Relaxed structures: Li7NbO6

One point defect at a time was put into Li7NbO6: Li vacancy (site 2 of 3); Li vacancy (site 3 of 3); Nb interstitial. The perfect cell has 28 atoms. Its lattice was held, and the atoms relaxed.

Li7NbO6 (R3), relaxed in r2SCAN (VASP):
{"group": "R3", "cell": {"a": 5.51, "c": 14.558}, "sites": [["Li", "3a", 0, 0, 0.653], ["Li", "9b", 0.0073, 0.3894, 0.1147], ["Li", "9b", 0.0155, 0.7283, 0.218], ["Nb", "3a", 0, 0, 0.0008], ["O", "9b", 0.0485, 0.677, 0.7481], ["O", "9b", 0.0545, 0.3527, 0.585]]}

A neutral Li vacancy (site 2 of 3) in Li7NbO6 (R3), 28-atom cell, spin-polarized, relaxed in r2SCAN (VASP):
27
Lattice="-5.5102 0 0 2.7551 -4.772 0 2.7551 -1.5907 9.7055" pbc="T T T"
Li -2.742 -1.559 0.151
O -1.108 -4.966 1.196
O -0.953 -1.31 1.188
O 2.074 -3.308 1.253
Li -1.506 -3.09 1.549
Li 0.864 -1.916 1.604
Li 0.715 -4.568 1.726
Li -1.063 -5.027 3.13
Li 2.166 -3.213 3.187
Li -1.063 -1.37 3.151
O -1.41 -3.171 3.549
O 0.738 -1.896 3.602
O 0.896 -4.624 3.774
Nb 0.017 -3.353 5.038
Li 2.394 -4.877 5.271
O -1.148 -4.5 5.994
O 1.687 -3.264 6.019
O -0.587 -1.794 6.039
Li 1.253 -1.492 6.529
Li -2.072 -2.83 6.563
Li -1.009 -4.502 7.983
Li 1.692 -3.457 7.979
Li -0.678 -1.399 7.971
O -1.898 -2.908 8.497
O 1.166 -1.594 8.487
O 0.752 -4.855 8.694
Nb -0.011 -6.349 9.679

A neutral Li vacancy (site 2 of 3) in Li7NbO6 (R3), 28-atom cell, spin-polarized, relaxed in PBEsol (Quantum ESPRESSO):
27
Lattice="-5.522 0 0 2.761 -4.7822 0 2.761 -1.5941 9.6915" pbc="T T T"
Li -2.754 -1.542 0.136
O 2.071 -3.327 1.241
O -0.955 -1.318 1.191
O -3.886 -0.206 1.185
Li -1.532 -3.119 1.591
Li 0.86 -1.921 1.648
Li 0.708 -4.594 1.753
Li -1.08 -5.075 3.188
Li 2.169 -3.198 3.221
Li -1.044 -1.413 3.203
O -1.473 -3.232 3.576
O 0.767 -1.9 3.61
O 0.897 -4.642 3.757
Nb 0.028 -3.329 4.978
Li 2.435 -4.863 5.237
O -1.118 -4.482 5.987
O 1.697 -3.266 5.993
O -0.573 -1.776 6.016
Li -2.062 -2.822 6.496
Li 1.271 -1.482 6.478
Li 1.684 -3.463 7.93
Li -0.683 -1.39 7.938
Li -1.007 -4.497 7.957
O -1.906 -2.895 8.464
O 1.167 -1.603 8.477
O 0.745 -4.857 8.701
Nb 2.741 -1.602 9.667

A neutral Li vacancy (site 3 of 3) in Li7NbO6 (R3), 28-atom cell, spin-polarized, relaxed in r2SCAN (VASP):
{"group": "R3", "cell": {"a": 5.51, "c": 29.116}, "sites": [["Li", "3a", 0, 0, 0.6744], ["Li", "9b", 0.0006, 0.618, 0.943], ["Li", "9b", 0.0202, 0.2895, 0.391], ["Li", "9b", 0.0229, 0.3937, 0.5548], ["Li", "9b", 0.0631, 0.7192, 0.777], ["Nb", "3a", 0, 0, 0.4963], ["Nb", "3a", 0, 0, 0.9997], ["O", "9b", 0.0079, 0.2909, 0.4587], ["O", "9b", 0.0447, 0.3723, 0.6266], ["O", "9b", 0.0558, 0.7013, 0.7081], ["O", "9b", 0.0594, 0.685, 0.2093]]}

A neutral Li vacancy (site 3 of 3) in Li7NbO6 (R3), 28-atom cell, spin-polarized, relaxed in PBEsol (Quantum ESPRESSO):
{"group": "R3", "cell": {"a": 5.522, "c": 29.075}, "sites": [["Li", "3a", 0, 0, 0.3262], ["Li", "9b", 0.0112, 0.6146, 0.5539], ["Li", "9b", 0.0481, 0.7145, 0.3911], ["Li", "9b", 0.0617, 0.3549, 0.7804], ["Li", "9b", 0.0645, 0.3763, 0.275], ["Nb", "3a", 0, 0, 0.0001], ["Nb", "3a", 0, 0, 0.5008], ["O", "9b", 0.0069, 0.2947, 0.0402], ["O", "9b", 0.0149, 0.721, 0.4585], ["O", "9b", 0.0224, 0.6322, 0.6255], ["O", "9b", 0.0523, 0.3775, 0.2078]]}

A neutral Nb interstitial in Li7NbO6 (R3), 28-atom cell, spin-polarized, relaxed in r2SCAN (VASP):
29
Lattice="-5.5102 0 0 2.7551 -4.772 0 2.7551 -1.5907 9.7055" pbc="T T T"
Li -2.688 -1.717 0.298
O 1.947 -3.281 1.219
O -0.909 -1.568 1.179
O -0.917 -4.972 1.283
Li 0.926 -4.763 1.781
Li 0.858 -1.791 1.788
Li -1.675 -3.208 1.89
Li -0.943 -5.071 3.243
Li 2.058 -3.124 3.201
Li -1.088 -1.463 3.218
O 0.899 -4.584 3.703
O -1.652 -3.281 3.729
O 0.741 -1.757 3.699
Nb 0.008 -3.217 4.847
Li 2.698 -4.782 4.887
O -0.926 -4.529 5.981
O 1.622 -3.292 5.991
O -0.713 -1.719 6.011
Li -2.119 -2.997 6.392
Li 1.155 -1.41 6.421
Li 0.967 -5.033 6.636
Li -1.037 -4.524 7.849
Li 1.652 -3.107 7.877
Li -0.546 -2.129 7.86
O -2.067 -3.108 8.413
O 1.099 -1.43 8.414
O 0.672 -4.514 8.459
Nb 0.235 -6.207 9.621
Nb 2.482 -4.918 9.583

A neutral Nb interstitial in Li7NbO6 (R3), 28-atom cell, spin-polarized, relaxed in PBEsol (Quantum ESPRESSO):
29
Lattice="-5.522 0 0 2.761 -4.7822 0 2.761 -1.5941 9.6915" pbc="T T T"
Li -2.692 -1.724 0.284
O 1.935 -3.28 1.2
O -0.907 -1.6 1.16
O -0.904 -4.951 1.262
Li 0.943 -4.769 1.78
Li 0.857 -1.774 1.782
Li -1.697 -3.228 1.901
Li -0.933 -5.082 3.249
Li 2.051 -3.121 3.211
Li -1.109 -1.482 3.24
O 0.905 -4.594 3.697
O -1.666 -3.296 3.731
O 0.738 -1.758 3.685
Nb 0.011 -3.222 4.844
Li 2.702 -4.793 4.858
O -0.916 -4.538 5.985
O 1.628 -3.286 5.986
O -0.718 -1.72 5.996
Li -2.122 -3.007 6.365
Li 1.16 -1.411 6.399
Li 0.968 -5.043 6.595
Li -0.573 -2.108 7.844
Li -1.021 -4.538 7.854
Li 1.655 -3.11 7.872
O 0.719 -4.564 8.441
O -2.069 -3.129 8.42
O 1.073 -1.429 8.426
Nb 0.235 -6.223 9.613
Nb 2.494 -4.925 9.581
